Relaxed structures: TiNbN2

Films of TiNbN2 with (001) faces were cut to different thicknesses. Each has the bulk's composition, and bare surfaces. The in-plane lattice was held at the bulk's, and all atoms relaxed.

TiNbN2 (I41/amd), relaxed in PBEsol (Quantum ESPRESSO):
{"group": "I4_1/amd", "origin": 2, "cell": {"a": 4.299, "c": 8.592}, "sites": [["N", "8e", 0, 0.25, 0.1199], ["Nb", "4b", 0, 0.25, 0.375], ["Ti", "4a", 0, 0.25, 0.875]]}

The (001) surface of TiNbN2 (I41/amd), 6.4 Å film, relaxed in PBEsol (Quantum ESPRESSO):
12
Lattice="4.2993 0 0 0 4.2993 0 0 0 17.3829" pbc="T T F"
N 0 0 6.423
N 2.15 2.15 6.487
Nb 2.15 0 6.699
Ti 0 2.15 6.699
N 0 2.15 8.646
Nb 0 0 8.691
N 2.15 0 8.737
Ti 2.15 2.15 8.691
Ti 2.15 0 10.684
Nb 0 2.15 10.684
N 2.15 2.15 10.896
N 0 0 10.96

The (001) surface of TiNbN2 (I41/amd), 8.6 Å film, relaxed in PBEsol (Quantum ESPRESSO):
16
Lattice="4.2993 0 0 0 4.2993 0 0 0 19.5315" pbc="T T F"
N 0 0 6.377
N 2.15 2.15 6.46
Nb 2.15 0 6.657
Ti 0 2.15 6.651
Nb 0 0 8.629
Ti 2.15 2.15 8.622
N 2.15 0 8.74
N 0 2.15 8.682
N 0 0 10.85
N 2.15 2.15 10.792
Ti 2.15 0 10.909
Nb 0 2.15 10.902
Ti 0 0 12.88
Nb 2.15 2.15 12.874
N 2.15 0 13.071
N 0 2.15 13.155
